Au6InSn (P-6m2)

Au6InSn was derived from Ni6InSn (P-6m2) by replacing Ni by Au.

We optimised the atoms and lattice with plane-wave r2SCAN in our DFT code, keeping the symmetry. For comparison we relaxed it with PBEsol (our DFT code), the machine-learned potential MACE-MPA-0 and LDA (VASP).

Computing times, on virtual CPUs of a shared AMD EPYC server
Method | k-points | One run
r2SCAN (our DFT code) | 9×9×9 | 2.5 min on 1 CPU
PBEsol (our DFT code) | 9×9×9 | 94 s on 1 CPU
LDA (VASP) | 9×9×9 | not given
r2SCAN+SOC (our DFT code) | 9×9×9 | 3 min on 2 CPUs
MACE-MPA-0 | n/a | under 1 s on 1 CPU
One run is the wall time to compute the 8-atom cell from scratch, at fixed geometry with those k-points, plus any analysis of its bands, orbitals and charges, which differs between methods.

A machine-learned potential finds that this structure, once disturbed, distorts and gains at least 12 meV per atom. Relaxed with PBEsol (GPAW) in place of PBEsol (our DFT code), this cell has proportions that differ by 11%, so its geometry is uncertain. The density of states is a broadened average over interpolated bands, and can be 20% or more from the value at the Fermi level itself.

The crystal is hexagonal (P-6m2). Its primitive cell in POSCAR format:
Au6InSn
1.0
5.7804 0 0
-2.8902 5.006 0
0 0 5.2308
Au In Sn
6 1 1
Direct
0.501 0.499 0
0.9981 0.499 0
0.501 0.0019 0
0.8332 0.1668 0.5
0.3336 0.1668 0.5
0.8332 0.6664 0.5
0 0 0
0.3333 0.6667 0.5

Property | Method and value
Formation energy (eV/atom) | r2SCAN gives −0.058, PBEsol gives −0.089, MACE-MPA-0 gives −0.087, LDA gives −0.085
Volume per atom (Å³) | r2SCAN gives 18.92, PBEsol gives 18.25, MACE-MPA-0 gives 19.42, LDA gives 17.82
Bulk modulus (GPa) | MACE-MPA-0 gives 95
Density of states at E_F (states/eV per atom) | r2SCAN gives 0.31, PBEsol gives 0.34, LDA gives 0.34
Highest phonon at Γ (cm⁻¹) | PBEsol gives 146, MACE-MPA-0 gives 132

It has no band gap in r2SCAN. The hybrid HSE06 in our DFT code has no result, as its relaxation didn't settle in 14 steps.

At 0 K, MACE-MPA-0 finds no imaginary vibration in a supercell of 64 atoms.